Tetragonal RhNi2Ag3 from first principles

RhNi2Ag3 was modelled from RhNi2Zn3 (P4/mmm) by replacing Zn by Ag.

We optimised the atoms and lattice with plane-wave r2SCAN in our DFT code, keeping the symmetry. For comparison we relaxed it with the hybrid HSE06 (our DFT code) and PBEsol (our DFT code).

Computing times, on virtual CPUs of a shared AMD EPYC server
Method | k-points | One run
r2SCAN (our DFT code) | 14×14×5 | 2.3 min on 1 CPU
PBEsol (our DFT code) | 14×14×5 | 81 s on 1 CPU
r2SCAN+rVV10 (our DFT code) | 14×14×5 | 92 s on 1 CPU
TM (VASP) | 14×14×5 | not given
HISS (our DFT code) | 11×11×4 | 90 s on 12 CPUs
HSE06 (our DFT code) | 11×11×4 | 49 s on 12 CPUs
PBEsol+DMFT (w2dynamics) | 18×18×4 | not given
One run is the wall time to compute the 6-atom cell from scratch, at fixed geometry with those k-points, plus any analysis of its bands, orbitals and charges, which differs between methods. DMFT's k-points and times are for primitive cells, which can have fewer atoms, and one run covers its bands and all the iterations of its loop.

The cell's proportions changed by 48% as it relaxed. r2SCAN tends to overstate a metal's moments. HSE06 tends to make a metal's bands too wide and its moments too large, so a GGA is often nearer to measurement. The density of states is a broadened average over interpolated bands, and can be 20% or more from the value at the Fermi level itself. Bulk RhNi2Ag3 was computed with parallel spins. At its relaxed geometry under PBEsol, one antiparallel start ends within 15 meV per magnetic atom, so the true order is left open. That test may not hold for r2SCAN, which finds much larger moments.

The crystal is tetragonal (P4/mmm). Its primitive cell in POSCAR format:
RhNi2Ag3
1.0
2.7087 0 0
0 2.7087 0
0 0 11.7594
Ni Ag Rh
2 3 1
Direct
0 0 0.3403
0 0 0.6597
0.5 0.5 0.5
0.5 0.5 0.1801
0.5 0.5 0.8199
0 0 0

Formation energy (eV/atom): r2SCAN gives 0.337, PBEsol gives 0.310
Spin moment per atom (μB): r2SCAN gives 0.29, HSE06 gives 0.53, PBEsol gives 0.21
Volume per atom (Å³): r2SCAN gives 14.38, PBEsol gives 14.00
Bulk modulus (GPa): PBEsol gives 169
Density of states at E_F (states/eV per atom): r2SCAN gives 1.07, HSE06 gives 0.34, PBEsol gives 1.38
Shear modulus (GPa): PBEsol gives 57

It has no band gap in r2SCAN, and the states at the Fermi level are mainly Ni d and Rh d. It has none in HISS or HSE06 either. The machine-learned potential MACE-MPA-0 disagrees on the bulk modulus, giving 120 GPa. Dynamical mean-field theory (PBEsol+DMFT in w2dynamics; U = 8.5 eV and J = 0.93 eV on Ni d; U = 4.5 eV and J = 0.67 eV on Rh d) describes the paramagnet at 600 K. Such results depend on U and J. The paramagnet is a Fermi liquid. It has a mass enhancement of 2.2 and no large unscreened d moment.

At 0 K, r2SCAN finds no imaginary vibration at the zone centre. In r2SCAN it is unstable against its elements.